Relaxed structures from a DFT study of Ru on Y's site in Y2O3 (Ia-3)

They can include metastable forms and reference structures, such as a clean host or a free molecule. Learned potentials proposed many of the starting structures, and made any amorphous part.

A periodic cell (O48RuY31, charge -4, atomic moments summing to 1 μB), relaxed in r2SCAN:
80
Lattice="0 0 -10.6087 0 10.6087 0 10.6087 0 0" pbc="T T T"
Y 10.593 5.298 -10.599
Y 7.948 7.601 -10.592
Y 2.611 8.322 -10.577
Y 2.513 2.94 -10.459
Ru 0.398 1.191 -10.265
O 3.94 1.41 -9.587
O 6.803 3.901 -9.585
O 1.478 6.681 -9.601
O 8.875 9.071 -9.343
O 6.317 6.76 -9.222
O 4.321 9.152 -9.23
O 6.693 1.02 -9.124
O 9.377 1.643 -9.087
O 0.999 4.055 -9.084
O 3.934 4.274 -9.061
O 9.201 6.285 -9.132
O 1.509 9.317 -8.898
Y 5.34 2.635 -8.326
Y 10.563 7.991 -8.32
Y 2.889 0.1 -8.069
Y 8.32 0.006 -7.97
Y 7.621 5.264 -7.97
Y 2.304 5.369 -7.953
Y 0.121 2.59 -7.658
Y 5.309 7.994 -7.624
O 9.228 4.267 -6.776
O 3.955 6.377 -6.78
O 6.688 9.574 -6.788
O 1.409 1.016 -6.666
O 4.268 1.528 -6.687
O 6.362 3.801 -6.667
O 1.024 6.792 -6.68
O 9.578 9.114 -6.622
O 6.805 6.672 -6.353
O 3.812 9.239 -6.355
O 9.14 1.376 -6.28
O 1.552 3.935 -6.306
Y 5.278 0.001 -5.346
Y 10.592 0.007 -5.257
Y 2.654 2.286 -5.27
Y 8.004 2.989 -5.281
Y 0.01 5.271 -5.31
Y 5.309 5.297 -5.303
Y 2.642 7.622 -5.332
Y 7.963 8.295 -5.309
O 6.76 1.377 -4.305
O 9.108 6.659 -4.297
O 1.463 9.199 -4.334
O 3.819 3.93 -4.248
O 6.309 9.079 -3.967
O 1.058 1.47 -3.913
O 9.593 3.825 -3.91
O 4.259 6.795 -3.926
O 3.939 1.013 -3.829
O 6.68 4.255 -3.809
O 1.392 6.319 -3.833
O 9.203 9.519 -3.795
Y 5.281 2.638 -2.984
Y 0.015 7.937 -2.993
Y 8.307 5.302 -2.658
Y 2.329 10.513 -2.652
Y 7.579 10.604 -2.685
Y 3.004 5.306 -2.605
Y 5.305 7.942 -2.295
Y 0.06 2.6 -2.222
O 9.039 1.257 -1.825
O 1.401 4.321 -1.451
O 6.659 6.316 -1.509
O 1.269 8.873 -1.541
O 4.002 9.559 -1.502
O 6.293 1.468 -1.401
O 4.284 3.825 -1.391
O 9.537 6.818 -1.394
O 1.771 1.367 -1.22
O 6.815 9.201 -1.074
O 9.051 4.013 -1.048
O 3.833 6.681 -1.012
Y 8.038 2.272 -0.086
Y 5.332 -0.001 -0.003
Y 5.289 5.26 -0.002

A periodic cell (O48RuY31, charge -1, atomic moments summing to 2 μB), relaxed in r2SCAN:
80
Lattice="0 0 -10.6087 0 10.6087 0 10.6087 0 0" pbc="T T T"
Y 0.047 0.072 -10.593
Y 2.599 2.98 -10.56
Y 5.281 5.329 -10.598
Y 10.605 5.357 -10.606
Y 7.95 7.623 -10.582
Y 2.708 8.36 -10.574
Y 5.345 10.528 -10.578
O 3.842 1.298 -9.663
O 6.777 3.922 -9.582
O 1.504 6.762 -9.555
O 9.154 9.257 -9.566
O 4.464 8.892 -9.401
O 9.537 1.532 -9.241
O 0.985 3.899 -9.232
O 6.396 6.742 -9.213
O 6.691 1.046 -9.116
O 3.899 4.248 -9.122
O 9.261 6.396 -9.08
O 1.449 9.764 -9.104
Y 5.292 2.648 -8.338
Y 0.051 8.031 -8.295
Ru 2.641 0.644 -8.184
Y 8.313 0.011 -7.959
Y 2.284 5.318 -7.954
Y 7.62 5.3 -7.965
Y 0.046 2.619 -7.643
Y 5.262 7.976 -7.601
O 4.063 1.547 -6.836
O 9.237 4.241 -6.81
O 3.908 6.285 -6.799
O 6.704 9.579 -6.828
O 1.333 0.902 -6.735
O 6.334 3.763 -6.697
O 1.027 6.801 -6.684
O 9.556 9.107 -6.674
O 9.128 1.372 -6.346
O 1.472 3.914 -6.348
O 6.795 6.654 -6.337
O 3.987 9.048 -6.12
Y 5.255 10.592 -5.387
Y 2.619 2.302 -5.307
Y 7.961 2.987 -5.313
Y 5.288 5.28 -5.314
Y 10.588 5.31 -5.315
Y 2.664 7.594 -5.288
Y 7.928 8.296 -5.311
Y 10.575 10.571 -5.262
O 6.785 1.385 -4.285
O 3.792 3.899 -4.262
O 9.102 6.685 -4.258
O 1.471 9.207 -4.236
O 3.912 1.048 -3.868
O 1.012 1.494 -3.934
O 9.553 3.822 -3.929
O 4.268 6.739 -3.905
O 6.334 9.135 -3.946
O 6.672 4.252 -3.81
O 1.356 6.318 -3.784
O 9.21 9.54 -3.796
Y 5.29 2.633 -2.998
Y 10.608 7.954 -2.972
Y 7.596 0.009 -2.672
Y 8.281 5.312 -2.651
Y 2.308 10.607 -2.668
Y 2.995 5.286 -2.633
Y 10.597 2.675 -2.313
Y 5.296 7.956 -2.326
O 9.227 1.073 -1.514
O 1.367 4.269 -1.463
O 6.667 6.349 -1.489
O 3.939 9.587 -1.534
O 6.345 1.479 -1.389
O 4.249 3.795 -1.363
O 9.537 6.817 -1.37
O 1.041 9.143 -1.36
O 1.496 1.409 -1.101
O 3.786 6.691 -1.052
O 6.834 9.216 -1.077
O 9.108 3.956 -1.037
Y 7.94 2.316 -0.021

A periodic cell (O48RuY31, charge +1, atomic moments summing to 2 μB), relaxed in r2SCAN:
80
Lattice="0 0 -10.6087 0 10.6087 0 10.6087 0 0" pbc="T T T"
Y 0.042 0.048 -10.587
Y 5.307 0.008 -10.6
Y 7.966 7.63 -10.6
Y 2.676 8.336 -10.581
O 6.787 3.931 -9.56
O 1.499 6.716 -9.556
O 9.185 9.249 -9.561
O 3.553 1.284 -9.418
O 9.557 1.502 -9.228
O 1.025 3.838 -9.238
O 6.318 6.827 -9.231
O 6.659 1.056 -9.12
O 3.917 4.224 -9.114
O 9.229 6.378 -9.099
O 4.264 9.249 -9.149
O 1.561 9.649 -9.011
Y 5.293 2.64 -8.285
Y 0.035 7.971 -8.286
Ru 3.045 0.001 -7.96
Y 8.307 0.001 -7.959
Y 2.305 5.305 -7.959
Y 7.614 5.304 -7.959
Y 0.035 2.638 -7.632
Y 5.292 7.969 -7.633
O 1.562 0.962 -6.908
O 4.264 1.36 -6.77
O 9.229 4.232 -6.817
O 3.917 6.385 -6.803
O 6.659 9.552 -6.798
O 6.318 3.782 -6.686
O 1.024 6.771 -6.68
O 9.556 9.106 -6.69
O 3.551 9.326 -6.502
O 9.187 1.36 -6.355
O 1.499 3.893 -6.361
O 6.788 6.678 -6.358
Y 2.676 2.273 -5.337
Y 7.966 2.979 -5.319
Y 5.301 5.312 -5.306
Y 10.599 5.283 -5.306
Y 2.606 7.601 -5.31
Y 7.958 8.289 -5.306
Y 0.043 10.56 -5.331
Y 5.308 10.601 -5.318
O 6.782 1.356 -4.293
O 3.812 3.915 -4.278
O 9.119 6.679 -4.257
O 1.502 9.215 -4.228
O 1.056 1.486 -3.982
O 9.551 3.8 -3.936
O 4.245 6.813 -3.935
O 6.342 9.111 -3.929
O 3.933 1.028 -3.843
O 6.68 4.251 -3.824
O 1.37 6.343 -3.818
O 9.247 9.573 -3.829
Y 5.299 2.653 -3.007
Y 10.606 7.956 -2.978
Y 2.315 0.001 -2.655
Y 7.618 -0.001 -2.654
Y 2.993 5.304 -2.655
Y 8.29 5.305 -2.655
Y 10.608 2.653 -2.331
Y 5.3 7.955 -2.302
O 9.247 1.037 -1.481
O 1.37 4.267 -1.489
O 6.68 6.357 -1.484
O 3.933 9.58 -1.467
O 6.343 1.498 -1.381
O 4.246 3.796 -1.373
O 9.552 6.809 -1.373
O 1.056 9.123 -1.328
O 1.502 1.394 -1.08
O 9.119 3.929 -1.052
O 3.811 6.694 -1.032
O 6.781 9.253 -1.016
Y 7.959 2.32 -0.003
Y 2.606 3.008 0.001
Y 5.3 5.297 -0.002
Y 10.598 5.325 -0.002

A periodic cell (O48RuY31, charge +3, atomic moments summing to 1.9 μB), relaxed in r2SCAN:
80
Lattice="0 0 -10.6087 0 10.6087 0 10.6087 0 0" pbc="T T T"
Y 2.691 8.314 -10.607
O 9.206 9.242 -9.556
O 6.784 3.933 -9.55
O 1.492 6.755 -9.537
O 3.53 1.2 -9.3
O 9.551 1.502 -9.241
O 1.024 3.859 -9.248
O 6.31 6.839 -9.239
O 6.648 1.058 -9.118
O 3.914 4.185 -9.116
O 9.221 6.37 -9.094
O 4.196 9.303 -9.115
O 1.592 9.729 -8.922
Y 5.327 2.666 -8.272
Y 10.59 7.923 -8.26
Ru 2.983 0.002 -7.96
Y 8.313 0 -7.959
Y 2.309 5.304 -7.959
Y 7.611 5.304 -7.958
Y 10.591 2.686 -7.658
Y 5.326 7.943 -7.646
O 1.592 0.883 -6.998
O 4.195 1.307 -6.804
O 9.221 4.238 -6.823
O 3.914 6.423 -6.802
O 6.648 9.551 -6.801
O 6.311 3.77 -6.677
O 1.023 6.75 -6.67
O 9.551 9.107 -6.676
O 3.525 9.41 -6.621
O 9.207 1.367 -6.362
O 1.492 3.854 -6.381
O 6.784 6.676 -6.367
Y 5.369 0.02 -5.287
Y 2.691 2.296 -5.31
Y 7.973 2.984 -5.309
Y 5.303 5.317 -5.301
Y 10.595 5.272 -5.301
Y 2.581 7.57 -5.285
Y 7.957 8.269 -5.304
Y 10.598 10.55 -5.282
O 6.798 1.358 -4.293
O 3.808 3.91 -4.282
O 9.13 6.676 -4.255
O 1.524 9.221 -4.25
O 1.073 1.486 -3.995
O 3.953 1.033 -3.851
O 9.554 3.796 -3.934
O 4.241 6.812 -3.937
O 6.346 9.122 -3.932
O 6.677 4.253 -3.827
O 1.383 6.34 -3.826
O 9.254 9.568 -3.815
Y 5.306 2.662 -2.994
Y 0.001 7.945 -2.969
Y 2.339 0 -2.654
Y 7.627 -0.001 -2.654
Y 3.005 5.304 -2.655
Y 8.286 5.305 -2.654
Y 0.001 2.664 -2.34
Y 5.307 7.946 -2.316
O 9.254 1.042 -1.493
O 1.383 4.27 -1.482
O 6.677 6.356 -1.481
O 3.953 9.576 -1.459
O 6.345 1.488 -1.377
O 4.241 3.797 -1.372
O 9.555 6.813 -1.375
O 1.073 9.123 -1.314
O 1.524 1.389 -1.06
O 9.13 3.933 -1.054
O 3.808 6.699 -1.027
O 6.799 9.25 -1.016
Y 10.598 0.059 -0.027
Y 7.957 2.34 -0.006
Y 2.58 3.039 -0.025
Y 5.303 5.292 -0.008
Y 10.594 5.336 -0.009
Y 7.973 7.623 0.001
Y 5.369 10.589 -0.023

A periodic cell (O48RuY31, charge -3), relaxed in r2SCAN:
80
Lattice="0 0 -10.6087 0 10.6087 0 10.6087 0 0" pbc="T T T"
Y 5.272 5.308 -10.605
Y 0.006 5.366 -10.607
Y 7.96 7.617 -10.577
Y 5.359 10.518 -10.569
Y 0.115 0.096 -10.539
Y 2.562 2.908 -10.452
Y 2.712 8.379 -10.549
O 4.031 1.421 -9.899
O 6.782 3.908 -9.597
O 1.514 6.764 -9.552
O 9.158 9.253 -9.562
O 4.505 8.844 -9.41
O 9.521 1.522 -9.24
O 0.929 3.965 -9.206
O 6.416 6.725 -9.21
O 6.72 1.017 -9.107
O 3.902 4.316 -9.127
O 9.264 6.399 -9.086
O 1.447 9.714 -9.1
Y 5.234 2.597 -8.383
Ru 2.629 0.866 -8.256
Y 0.071 8.05 -8.291
Y 8.325 0.002 -7.954
Y 7.631 5.265 -7.97
Y 2.272 5.298 -7.948
Y 0.188 2.504 -7.682
Y 5.271 7.951 -7.593
O 4.162 1.519 -6.801
O 9.238 4.247 -6.799
O 3.906 6.273 -6.788
O 6.715 9.551 -6.832
O 6.344 3.761 -6.71
O 1.034 6.803 -6.674
O 9.548 9.081 -6.66
O 1.327 0.813 -6.646
O 9.124 1.353 -6.342
O 1.48 3.918 -6.307
O 6.797 6.633 -6.334
O 4.015 9.014 -6.098
Y 2.62 2.232 -5.381
Y 5.261 10.595 -5.408
Y 7.975 2.981 -5.343
Y 5.282 5.24 -5.325
Y 10.588 5.284 -5.329
Y 2.67 7.58 -5.276
Y 7.932 8.274 -5.306
Y 10.584 10.577 -5.255
O 6.797 1.371 -4.296
O 3.796 3.869 -4.274
O 9.104 6.666 -4.252
O 1.482 9.187 -4.215
O 3.923 1.018 -3.868
O 1.017 1.484 -3.912
O 9.552 3.81 -3.927
O 4.277 6.711 -3.903
O 6.345 9.118 -3.946
O 6.677 4.236 -3.816
O 1.36 6.306 -3.78
O 9.21 9.5 -3.778
Y 5.284 2.615 -2.994
Y 0.011 7.945 -2.965
Y 8.281 5.297 -2.652
Y 2.318 10.604 -2.662
Y 7.613 10.607 -2.673
Y 3.001 5.249 -2.623
Y 0.003 2.667 -2.31
Y 5.298 7.943 -2.329
O 9.242 1.068 -1.513
O 1.356 4.273 -1.459
O 6.675 6.343 -1.495
O 3.95 9.564 -1.537
O 6.384 1.462 -1.41
O 4.286 3.813 -1.392
O 9.532 6.816 -1.376
O 1.051 9.139 -1.359
O 1.493 1.406 -1.137
O 3.783 6.686 -1.059
O 6.859 9.194 -1.102
O 9.106 3.955 -1.036
Y 7.946 2.3 -0.018

A periodic cell (O48RuY31, charge -3, atomic moments summing to 1.9 μB), relaxed in r2SCAN:
80
Lattice="0 0 -10.6087 0 10.6087 0 10.6087 0 0" pbc="T T T"
Y 5.274 5.285 -10.59
Y 7.944 7.615 -10.583
Y 2.688 8.321 -10.568
Y 5.319 10.532 -10.575
Y 0.142 0.113 -10.49
Y 2.542 2.934 -10.506
O 3.931 1.396 -9.765
O 6.775 3.902 -9.577
O 1.5 6.695 -9.583
O 9.127 9.247 -9.557
O 4.459 8.876 -9.4
O 9.463 1.538 -9.238
O 0.929 3.961 -9.234
O 6.389 6.734 -9.211
O 6.68 1.014 -9.11
O 3.895 4.268 -9.11
O 9.24 6.366 -9.124
O 1.395 9.492 -9.11
Ru 2.386 0.757 -8.487
Y 5.251 2.592 -8.308
Y 0.023 7.974 -8.307
Y 2.28 5.299 -7.963
Y 7.622 5.283 -7.965
Y 8.305 10.607 -7.966
Y 0.124 2.557 -7.698
Y 5.266 7.986 -7.59
O 9.252 4.262 -6.803
O 3.914 6.292 -6.801
O 6.724 9.558 -6.809
O 1.368 0.957 -6.703
O 6.389 3.826 -6.717
O 1.036 6.784 -6.68
O 9.57 9.096 -6.678
O 4.49 1.676 -6.501
O 9.125 1.357 -6.358
O 1.516 3.91 -6.337
O 6.799 6.665 -6.333
O 4.011 9.048 -6.094
Y 2.7 2.251 -5.366
Y 7.97 2.981 -5.343
Y 0.005 5.272 -5.326
Y 5.295 5.259 -5.329
Y 2.678 7.586 -5.293
Y 7.956 8.287 -5.307
Y 0.009 10.586 -5.302
Y 5.301 10.598 -5.342
O 3.804 3.894 -4.254
O 9.125 6.671 -4.267
O 1.486 9.194 -4.252
O 6.855 1.367 -4.234
O 1.031 1.483 -3.952
O 9.552 3.809 -3.942
O 4.278 6.726 -3.906
O 6.394 9.09 -3.907
O 3.934 1.018 -3.793
O 6.681 4.246 -3.825
O 1.373 6.315 -3.783
O 9.245 9.54 -3.801
Y 5.301 2.616 -2.993
Y 0.017 7.959 -2.979
Y 8.284 5.305 -2.668
Y 2.308 10.596 -2.67
Y 3.004 5.253 -2.63
Y 7.64 10.597 -2.64
Y 10.599 2.644 -2.337
Y 5.303 7.937 -2.317
O 9.248 1.063 -1.487
O 1.344 4.262 -1.493
O 6.671 6.327 -1.49
O 3.935 9.549 -1.531
O 6.359 1.454 -1.391
O 4.276 3.792 -1.379
O 9.525 6.824 -1.395
O 1.053 9.137 -1.371
O 1.494 1.412 -1.178
O 9.089 3.945 -1.063
O 3.795 6.659 -1.054
O 6.827 9.197 -1.067
Y 7.926 2.303 -0.02
Y 10.598 5.349 -0.029

A periodic cell (O48RuY31, charge -2, atomic moments summing to 1 μB), relaxed in r2SCAN:
80
Lattice="0 0 -10.6087 0 10.6087 0 10.6087 0 0" pbc="T T T"
Y 5.282 5.306 -10.598
Y 7.959 7.614 -10.582
Y 2.708 8.361 -10.561
Y 5.348 10.534 -10.583
Y 0.1 0.077 -10.55
Y 2.595 2.95 -10.529
O 3.94 1.378 -9.779
O 6.785 3.907 -9.588
O 1.511 6.743 -9.561
O 9.155 9.248 -9.567
O 4.471 8.896 -9.394
O 9.536 1.522 -9.238
O 0.97 3.913 -9.23
O 6.399 6.733 -9.215
O 6.712 1.023 -9.115
O 3.902 4.266 -9.118
O 9.26 6.38 -9.092
O 1.434 9.686 -9.092
Y 5.267 2.602 -8.352
Y 0.059 8.024 -8.299
Ru 2.667 0.683 -8.213
Y 2.283 5.305 -7.957
Y 7.625 5.277 -7.969
Y 8.322 10.607 -7.959
Y 0.095 2.576 -7.657
Y 5.27 7.97 -7.599
O 4.168 1.521 -6.779
O 9.248 4.236 -6.809
O 3.911 6.28 -6.8
O 6.716 9.561 -6.827
O 1.316 0.919 -6.707
O 6.348 3.766 -6.702
O 1.035 6.793 -6.681
O 9.561 9.09 -6.671
O 9.12 1.36 -6.345
O 1.49 3.91 -6.339
O 6.801 6.644 -6.339
O 4.006 9.029 -6.105
Y 5.266 10.592 -5.39
Y 2.637 2.257 -5.348
Y 7.967 2.98 -5.327
Y 5.29 5.26 -5.323
Y 10.599 5.291 -5.321
Y 2.672 7.582 -5.286
Y 7.939 8.283 -5.31
Y 10.593 10.573 -5.277
O 6.798 1.375 -4.282
O 3.8 3.884 -4.269
O 9.111 6.67 -4.258
O 1.482 9.196 -4.237
O 3.924 1.03 -3.854
O 1.023 1.482 -3.926
O 9.558 3.81 -3.931
O 4.276 6.721 -3.904
O 6.354 9.116 -3.941
O 6.678 4.243 -3.814
O 1.364 6.31 -3.783
O 9.222 9.526 -3.795
Y 5.292 2.621 -2.997
Y 0.01 7.95 -2.973
Y 8.287 5.299 -2.653
Y 2.316 10.6 -2.666
Y 7.614 10.607 -2.669
Y 3.003 5.266 -2.63
Y -0.001 2.657 -2.315
Y 5.302 7.944 -2.326
O 9.243 1.059 -1.506
O 1.365 4.263 -1.471
O 6.676 6.337 -1.49
O 3.946 9.566 -1.535
O 6.37 1.471 -1.4
O 4.262 3.793 -1.374
O 9.541 6.811 -1.378
O 1.051 9.137 -1.362
O 1.5 1.402 -1.118
O 6.847 9.2 -1.088
O 9.111 3.946 -1.041
O 3.793 6.68 -1.05
Y 7.95 2.3 -0.018
Y 0.004 5.35 -0.003

A periodic cell (O48RuY31, charge -2, atomic moments summing to 2.9 μB), relaxed in r2SCAN:
80
Lattice="0 0 -10.6087 0 10.6087 0 10.6087 0 0" pbc="T T T"
Y 2.582 2.988 -10.56
Y 5.288 5.298 -10.592
Y 7.944 7.608 -10.59
Y 2.688 8.312 -10.572
Y 5.331 10.524 -10.581
Y 0.09 0.057 -10.54
O 3.873 1.357 -9.726
O 6.789 3.907 -9.578
O 1.502 6.684 -9.579
O 9.117 9.241 -9.565
O 4.443 8.897 -9.393
O 9.518 1.521 -9.233
O 0.96 3.915 -9.244
O 6.386 6.74 -9.214
O 6.685 1.023 -9.112
O 3.903 4.246 -9.113
O 9.244 6.358 -9.122
O 1.37 9.503 -9.138
Ru 2.494 0.695 -8.392
Y 5.286 2.613 -8.299
Y 0.022 7.968 -8.304
Y 2.29 5.303 -7.96
Y 7.618 5.296 -7.964
Y 8.312 10.605 -7.961
Y 0.061 2.623 -7.66
Y 5.265 7.992 -7.593
O 1.351 0.96 -6.765
O 9.257 4.256 -6.809
O 3.916 6.293 -6.806
O 6.722 9.567 -6.812
O 6.39 3.822 -6.715
O 1.037 6.779 -6.682
O 9.571 9.101 -6.68
O 4.438 1.676 -6.532
O 9.13 1.369 -6.353
O 1.507 3.903 -6.345
O 6.799 6.668 -6.336
O 3.998 9.063 -6.112
Y 5.292 10.603 -5.351
Y 2.697 2.272 -5.336
Y 7.965 2.984 -5.325
Y 0.006 5.285 -5.313
Y 5.299 5.271 -5.327
Y 2.679 7.595 -5.299
Y 7.948 8.29 -5.309
Y -0.001 10.579 -5.295
O 3.803 3.899 -4.254
O 9.121 6.671 -4.269
O 1.484 9.202 -4.256
O 6.841 1.374 -4.24
O 1.035 1.48 -3.948
O 9.559 3.806 -3.937
O 4.276 6.734 -3.912
O 6.383 9.097 -3.913
O 3.931 1.028 -3.794
O 6.679 4.249 -3.821
O 1.373 6.318 -3.786
O 9.241 9.547 -3.808
Y 5.305 2.62 -2.991
Y 0.012 7.955 -2.986
Y 8.288 5.301 -2.664
Y 2.311 10.595 -2.665
Y 7.626 10.597 -2.651
Y 3.006 5.271 -2.64
Y 10.6 2.639 -2.327
Y 5.301 7.939 -2.321
O 9.247 1.046 -1.492
O 1.359 4.255 -1.493
O 6.673 6.326 -1.492
O 3.935 9.554 -1.525
O 6.359 1.463 -1.384
O 4.26 3.788 -1.369
O 9.535 6.814 -1.392
O 1.046 9.131 -1.38
O 1.497 1.4 -1.119
O 9.099 3.933 -1.059
O 3.799 6.658 -1.053
O 6.823 9.199 -1.067
Y 7.941 2.296 -0.014
Y 10.599 5.339 -0.025

A periodic cell (O48RuY31, atomic moments summing to 1 μB), relaxed in r2SCAN:
80
Lattice="0 0 -10.6087 0 10.6087 0 10.6087 0 0" pbc="T T T"
Y 0.046 0.038 -10.578
Y 5.279 0.02 -10.577
Y 2.63 2.994 -10.601
Y 5.298 5.302 -10.607
Y 7.959 7.629 -10.597
Y 2.67 8.347 -10.567
O 6.788 3.929 -9.567
O 1.5 6.706 -9.56
O 9.169 9.247 -9.565
O 3.674 1.332 -9.507
O 9.559 1.503 -9.229
O 1.03 3.828 -9.238
O 6.323 6.821 -9.23
O 4.263 9.204 -9.174
O 6.676 1.053 -9.117
O 3.916 4.247 -9.115
O 9.229 6.371 -9.104
O 1.499 9.627 -9.043
Y 5.273 2.621 -8.3
Y 0.04 7.982 -8.291
Ru 3.045 0 -7.96
Y 8.308 0 -7.959
Y 2.303 5.304 -7.959
Y 7.605 5.305 -7.959
Y 0.04 2.627 -7.627
Y 5.274 7.989 -7.617
O 1.499 0.982 -6.876
O 9.229 4.239 -6.814
O 3.916 6.362 -6.803
O 6.676 9.556 -6.801
O 4.264 1.405 -6.744
O 6.322 3.788 -6.688
O 1.03 6.781 -6.68
O 9.56 9.106 -6.689
O 9.169 1.362 -6.353
O 1.5 3.903 -6.358
O 6.788 6.679 -6.351
O 3.673 9.278 -6.412
Y 2.671 2.262 -5.351
Y 7.959 2.98 -5.32
Y 5.297 5.308 -5.311
Y 10.603 5.288 -5.308
Y 2.63 7.615 -5.317
Y 7.955 8.296 -5.305
Y 0.046 10.57 -5.34
Y 5.279 10.588 -5.341
O 6.782 1.363 -4.285
O 3.808 3.915 -4.277
O 9.117 6.679 -4.258
O 1.494 9.216 -4.231
O 1.049 1.484 -3.969
O 9.552 3.803 -3.935
O 4.251 6.808 -3.932
O 6.343 9.108 -3.928
O 3.926 1.03 -3.836
O 6.68 4.254 -3.822
O 1.368 6.341 -3.813
O 9.24 9.57 -3.824
Y 5.297 2.647 -3.01
Y 10.607 7.959 -2.983
Y 2.31 0 -2.655
Y 7.607 0 -2.655
Y 2.994 5.304 -2.655
Y 8.291 5.304 -2.654
Y -0.001 2.65 -2.326
Y 5.297 7.962 -2.299
O 9.24 1.039 -1.485
O 1.368 4.268 -1.495
O 6.68 6.355 -1.487
O 3.926 9.579 -1.473
O 6.342 1.501 -1.381
O 4.251 3.801 -1.376
O 9.552 6.806 -1.374
O 1.048 9.125 -1.34
O 1.494 1.393 -1.078
O 9.117 3.929 -1.051
O 3.808 6.694 -1.032
O 6.783 9.246 -1.024
Y 7.955 2.312 -0.004
Y 10.603 5.32 -0.001

A periodic cell (O48RuY31, atomic moments summing to 2.9 μB), relaxed in r2SCAN:
80
Lattice="0 0 -10.6087 0 10.6087 0 10.6087 0 0" pbc="T T T"
Y 5.302 0.033 -10.585
Y 5.292 5.319 -10.606
Y 7.954 7.627 -10.602
Y 2.672 8.35 -10.569
O 3.891 1.472 -9.73
O 6.782 3.935 -9.573
O 1.49 6.731 -9.553
O 9.165 9.24 -9.565
O 9.565 1.507 -9.241
O 1.025 3.837 -9.241
O 6.316 6.837 -9.233
O 6.706 1.049 -9.114
O 3.91 4.279 -9.121
O 9.222 6.362 -9.098
O 4.169 9.288 -9.091
O 1.434 9.676 -9.02
Y 5.268 2.621 -8.342
Y 0.008 7.96 -8.279
Ru 2.868 0 -7.96
Y 8.318 0.001 -7.959
Y 2.298 5.305 -7.959
Y 7.589 5.304 -7.959
Y 0.009 2.649 -7.638
Y 5.268 7.988 -7.576
O 1.432 0.935 -6.896
O 4.168 1.321 -6.827
O 9.222 4.247 -6.819
O 3.91 6.33 -6.797
O 6.706 9.559 -6.804
O 6.315 3.773 -6.685
O 1.024 6.772 -6.677
O 9.564 9.101 -6.677
O 9.165 1.368 -6.353
O 1.491 3.879 -6.365
O 6.782 6.674 -6.345
O 3.891 9.138 -6.188
Y 2.671 2.258 -5.348
Y 7.954 2.981 -5.317
Y 5.293 5.291 -5.312
Y 10.605 5.286 -5.302
Y 2.648 7.594 -5.293
Y 7.955 8.287 -5.301
Y 0.016 10.564 -5.308
Y 5.303 10.576 -5.334
O 6.804 1.376 -4.269
O 3.797 3.894 -4.292
O 9.121 6.675 -4.258
O 1.489 9.215 -4.223
O 1.058 1.488 -3.979
O 9.551 3.802 -3.938
O 4.261 6.77 -3.908
O 6.361 9.11 -3.922
O 3.933 1.04 -3.844
O 6.68 4.255 -3.82
O 1.362 6.331 -3.8
O 9.244 9.561 -3.815
Y 5.306 2.648 -3.005
Y 0.003 7.949 -2.977
Y 2.325 0.001 -2.654
Y 7.614 -0.001 -2.655
Y 2.999 5.304 -2.655
Y 8.291 5.305 -2.655
Y 0.004 2.661 -2.332
Y 5.307 7.961 -2.304
O 9.245 1.048 -1.494
O 1.362 4.279 -1.508
O 6.679 6.354 -1.489
O 3.933 9.569 -1.466
O 6.362 1.5 -1.387
O 4.262 3.839 -1.401
O 9.552 6.806 -1.371
O 1.059 9.121 -1.33
O 1.489 1.394 -1.085
O 9.121 3.934 -1.052
O 3.796 6.715 -1.018
O 6.804 9.234 -1.04
Y 0.015 0.044 -0.001
Y 7.956 2.322 -0.007
Y 2.648 3.015 -0.016
Y 10.604 5.322 -0.006

A periodic cell (O48RuY31, charge +2, atomic moments summing to 2.9 μB), relaxed in r2SCAN:
80
Lattice="0 0 -10.6087 0 10.6087 0 10.6087 0 0" pbc="T T T"
Y 7.967 7.634 -10.6
Y 2.677 8.335 -10.587
O 6.782 3.935 -9.559
O 9.203 9.25 -9.558
O 1.496 6.74 -9.547
O 3.547 1.281 -9.403
O 9.556 1.503 -9.233
O 1.021 3.851 -9.242
O 6.303 6.844 -9.233
O 6.658 1.062 -9.122
O 3.915 4.222 -9.12
O 9.221 6.378 -9.094
O 4.228 9.329 -9.089
O 1.602 9.696 -8.955
Y 5.305 2.661 -8.301
Y 0.012 7.949 -8.273
Ru 3.055 0.001 -7.96
Y 8.308 0 -7.959
Y 2.305 5.304 -7.959
Y 7.61 5.305 -7.959
Y 0.013 2.66 -7.645
Y 5.305 7.948 -7.617
O 1.603 0.913 -6.963
O 4.228 1.279 -6.829
O 9.221 4.231 -6.823
O 3.915 6.388 -6.799
O 6.658 9.547 -6.795
O 6.304 3.764 -6.685
O 1.021 6.758 -6.676
O 9.557 9.106 -6.684
O 3.546 9.327 -6.517
O 9.203 1.359 -6.36
O 1.496 3.869 -6.37
O 6.782 6.673 -6.359
Y 2.677 2.274 -5.331
Y 7.967 2.974 -5.317
Y 5.295 5.306 -5.302
Y 10.598 5.276 -5.3
Y 2.597 7.59 -5.302
Y 7.964 8.278 -5.304
Y 0.022 10.548 -5.308
Y 5.335 10.586 -5.292
O 6.784 1.348 -4.297
O 3.802 3.904 -4.284
O 9.123 6.676 -4.255
O 1.505 9.214 -4.223
O 1.067 1.49 -4
O 3.94 1.028 -3.857
O 9.546 3.796 -3.939
O 4.244 6.809 -3.933
O 6.347 9.109 -3.926
O 6.677 4.248 -3.827
O 1.369 6.338 -3.818
O 9.252 9.569 -3.825
Y 5.3 2.659 -3.006
Y 0.001 7.946 -2.97
Y 2.324 0 -2.655
Y 7.627 0 -2.654
Y 2.991 5.305 -2.655
Y 8.286 5.304 -2.654
Y 0.001 2.663 -2.339
Y 5.299 7.95 -2.303
O 9.252 1.039 -1.484
O 1.37 4.272 -1.49
O 6.677 6.362 -1.483
O 3.939 9.582 -1.452
O 6.346 1.501 -1.383
O 4.244 3.8 -1.376
O 9.546 6.814 -1.37
O 1.067 9.12 -1.308
O 1.505 1.396 -1.086
O 9.124 3.932 -1.054
O 3.802 6.705 -1.025
O 6.785 9.26 -1.012
Y 5.335 0.023 -0.017
Y 0.022 0.062 -0.001
Y 7.963 2.331 -0.006
Y 2.596 3.019 -0.007
Y 5.296 5.303 -0.007
Y 10.598 5.333 -0.009
